Relaxed structures: BN

Biaxial strain was applied to BN in the (10-10) plane. Positive strain is tensile. The atoms and the rest of the lattice relaxed, so that the only stress is the imposed one.

BN (P63mc), -2% biaxial strain in the (10-10) plane, relaxed in PBE (SIESTA):
{"group": "Cmc2_1", "cell": {"a": 2.512, "b": 4.458, "c": 4.148}, "sites": [["B", "4a", 0, 0.3333, 0.9999], ["N", "4a", 0, 0.3346, 0.6251]]}

BN (P63mc), -3% biaxial strain in the (10-10) plane, relaxed in PBEsol (VASP):
{"group": "Cmc2_1", "cell": {"a": 2.466, "b": 4.434, "c": 4.079}, "sites": [["B", "4a", 0, 0.3334, 0], ["N", "4a", 0, 0.3353, 0.625]]}

BN (P63mc), -3% biaxial strain in the (10-10) plane, relaxed in PBE (GPAW):
{"group": "Cmc2_1", "cell": {"a": 2.477, "b": 4.451, "c": 4.096}, "sites": [["B", "4a", 0, 0.3332, 0], ["N", "4a", 0, 0.3352, 0.625]]}

BN (P63mc), -3% biaxial strain in the (10-10) plane, relaxed in r2SCAN (VASP):
{"group": "Cmc2_1", "cell": {"a": 2.47, "b": 4.439, "c": 4.085}, "sites": [["B", "4a", 0, 0.3331, 0.9999], ["N", "4a", 0, 0.3351, 0.6251]]}

BN (P63mc), -3% biaxial strain in the (10-10) plane, other dimensions held, relaxed in PBEsol (VASP):
{"group": "Cmc2_1", "cell": {"a": 2.466, "b": 4.404, "c": 4.079}, "sites": [["B", "4a", 0, 0.3334, 0.9999], ["N", "4a", 0, 0.335, 0.6251]]}

BN (P63mc), -3% biaxial strain in the (10-10) plane, other dimensions held, relaxed in PBE (SIESTA):
{"group": "Cmc2_1", "cell": {"a": 2.486, "b": 4.439, "c": 4.106}, "sites": [["B", "4a", 0, 0.3334, 0], ["N", "4a", 0, 0.335, 0.625]]}
